Computed properties of CaSnTi2O6 (P4mm)

CaSnTi2O6 was modelled from CaPbTi2O6 (P4mm; itself made from PbTiO3 by substitution) by replacing Pb by Sn.

Structure relaxed by PBEsol in the program VASP. Also run on that structure: the hybrid HSE06 (VASP) and LDA+U (Quantum ESPRESSO; U = 3.5 eV on Ti 3d with ortho-atomic projectors).

The crystal is tetragonal (P4mm). Its primitive cell in fractional coordinates:
a, b, c = 3.798, 3.798, 8.531 Å; α, β, γ = 90°, 90°, 90°
O 0 0.5 0.7571
O 0.5 0 0.7571
O 0.5 0.5 0.5029
O 0 0.5 0.2612
O 0.5 0 0.2612
O 0.5 0.5 0.0006
Ca 0 0 0.4189
Ti 0.5 0.5 0.7083
Ti 0.5 0.5 0.209
Sn 0 0 0.9335

Ca has 4 O at 2.33 Å; Ti has 5 O at 1.75 to 1.95 Å; Sn has 8 O at 2.42 to 2.75 Å.

At 0 K, PBEsol finds it unstable, with imaginary vibration at the zone centre (down to 51i cm⁻¹).

Property | Method and value
Band gap (eV) | PBEsol gives 1.08, HSE06 gives 2.14, LDA+U gives 1.63
Formation energy (eV/atom) | PBEsol gives −2.796
Volume per atom (Å³) | PBEsol gives 12.31
Mean electronic permittivity | PBEsol gives 6.19
Highest TO phonon at Γ (cm⁻¹) | PBEsol gives 855

In PBEsol the gap is indirect; the valence edge is mainly O p and Sn s; the conduction edge is mainly Ti d. Local-orbital RPBE in the program SIESTA has no result, as it relaxes the parent to another structure. The machine-learned potential MACE-MPA-0 has no result, as it relaxes the parent to another structure.

Computing times, on virtual CPUs of a shared server
Method | k-points | One run
PBEsol (VASP) | 7×7×3 | not given
LDA+U (Quantum ESPRESSO) | 7×7×3 | 3.8 min on 2 CPUs
HSE06 (VASP) | 4×4×2 | not given
One run is the wall time to compute the 10-atom cell from scratch, at fixed geometry with those k-points, plus any analysis of its bands, orbitals and charges, which differs between methods.